Relaxed structures: ZrSn2S2Se4

Sheets with different numbers of layers were taken from layered ZrSn2S2Se4, stacked as in the bulk. Each sheet stands free in vacuum, and its atoms and in-plane lattice relaxed.

ZrSn2S2Se4 (C2/m), relaxed in HSE06+D3 (VASP):
{"group": "C2/m", "cell": {"a": 14.394, "b": 3.742, "c": 8.912, "beta": 106.07}, "sites": [["S", "4i", 0.1483, 0, 0.0204], ["Se", "4i", 0.025, 0.5, 0.2992], ["Se", "4i", 0.195, 0, 0.6364], ["Sn", "4i", 0.1695, 0.5, 0.8357], ["Zr", "2c", 0, 0, 0.5]]}

ZrSn2S2Se4 (C2/m), relaxed in rVV10 (our DFT code):
{"group": "C2/m", "cell": {"a": 14.108, "b": 3.83, "c": 8.822, "beta": 102.48}, "sites": [["S", "4i", 0.143, 0, 0.0269], ["Se", "4i", 0.0306, 0.5, 0.2958], ["Se", "4i", 0.1983, 0, 0.627], ["Sn", "4i", 0.1691, 0.5, 0.836], ["Zr", "2c", 0, 0, 0.5]]}

A sheet of ZrSn2S2Se4 (C2/m), 1 layer, relaxed in HSE06+D3 (VASP):
9
Lattice="9.9616 -0.0047 0 -0.702 3.678 0 0 0 16.2642" pbc="T T F"
Se 5.246 1.001 6.523
Se 1.646 2.22 6.554
S 8.098 3.452 6.725
Zr 3.071 0.586 8.132
Sn 5.957 3.043 8.1
Sn 9.445 1.803 8.164
S 7.304 1.394 9.539
Se 0.897 0.171 9.741
Se 3.795 2.63 9.711

A sheet of ZrSn2S2Se4 (C2/m), 1 layer, relaxed in rVV10 (our DFT code):
9
Lattice="10.1616 -0.0036 0 -0.7156 3.7495 0 0 0 16.2642" pbc="T T F"
Se 5.329 1.017 6.484
Se 1.706 2.269 6.524
S 8.262 3.52 6.682
Zr 3.133 0.598 8.132
Sn 6.073 3.102 8.1
Sn 9.64 1.84 8.164
S 7.45 1.422 9.582
Se 3.845 2.677 9.74
Se 0.938 0.179 9.781

A sheet of ZrSn2S2Se4 (C2/m), 1 layer, relaxed in r2SCAN+D3(BJ) (our DFT code):
9
Lattice="9.9874 -0.0062 0 -0.7043 3.6903 0 0 0 16.2642" pbc="T T F"
Se 5.257 1.003 6.518
Se 1.648 2.227 6.551
S 8.115 3.461 6.713
Zr 3.079 0.588 8.132
Sn 5.972 3.052 8.102
Sn 9.47 1.807 8.162
S 7.326 1.398 9.551
Se 0.901 0.172 9.746
Se 3.806 2.639 9.713

A sheet of ZrSn2S2Se4 (C2/m), 2 layers, relaxed in HSE06+D3 (VASP):
18
Lattice="9.9594 -0.0048 0 -0.7019 3.6773 0 0 0 22.3202" pbc="T T F"
Se 5.214 0.995 6.384
Se 1.626 2.216 6.422
S 8.069 3.446 6.578
Zr 3.05 0.582 8.007
Sn 9.417 1.797 8.015
Sn 5.931 3.038 7.957
S 7.277 1.389 9.394
Se 0.864 0.165 9.595
Se 3.775 2.626 9.578
Se 1.459 2.184 12.725
Se 7.806 3.396 12.742
S 5.006 0.955 12.927
Sn 2.865 0.547 14.305
Zr 9.233 1.762 14.313
Sn 5.65 2.984 14.364
S 3.512 2.576 15.742
Se 0.697 0.133 15.899
Se 7.069 1.349 15.936

A sheet of ZrSn2S2Se4 (C2/m), 2 layers, relaxed in rVV10 (our DFT code):
18
Lattice="10.1916 -0.0008 0 -0.7167 3.7552 0 0 0 22.3202" pbc="T T F"
Se 5.338 1.019 6.472
Se 1.631 2.257 6.491
S 8.221 3.515 6.721
Zr 3.121 0.596 8.022
Sn 9.595 1.831 8.202
Sn 6.025 3.096 8.15
S 7.407 1.414 9.63
Se 3.775 2.667 9.701
Se 0.932 0.178 9.756
Se 1.447 2.222 12.565
Se 8.078 3.488 12.619
S 5.163 0.985 12.69
Sn 2.975 0.568 14.118
Sn 5.828 3.058 14.17
Zr 9.448 1.803 14.299
S 3.632 2.639 15.599
Se 0.747 0.143 15.829
Se 7.232 1.38 15.849

A sheet of ZrSn2S2Se4 (C2/m), 2 layers, relaxed in r2SCAN+D3(BJ) (our DFT code):
18
Lattice="9.9851 -0.0063 0 -0.7042 3.6898 0 0 0 22.3202" pbc="T T F"
Se 5.206 0.994 6.452
Se 1.619 2.221 6.494
S 8.069 3.452 6.63
Sn 5.93 3.044 8.028
Zr 3.043 0.581 8.091
Sn 9.428 1.799 8.073
S 7.285 1.39 9.475
Se 0.848 0.162 9.669
Se 3.773 2.632 9.66
Se 1.481 2.195 12.651
Se 7.836 3.408 12.66
S 5.029 0.96 12.845
Sn 2.886 0.551 14.247
Zr 9.271 1.769 14.229
Sn 5.68 2.996 14.292
S 3.54 2.588 15.691
Se 0.71 0.135 15.826
Se 7.108 1.357 15.868
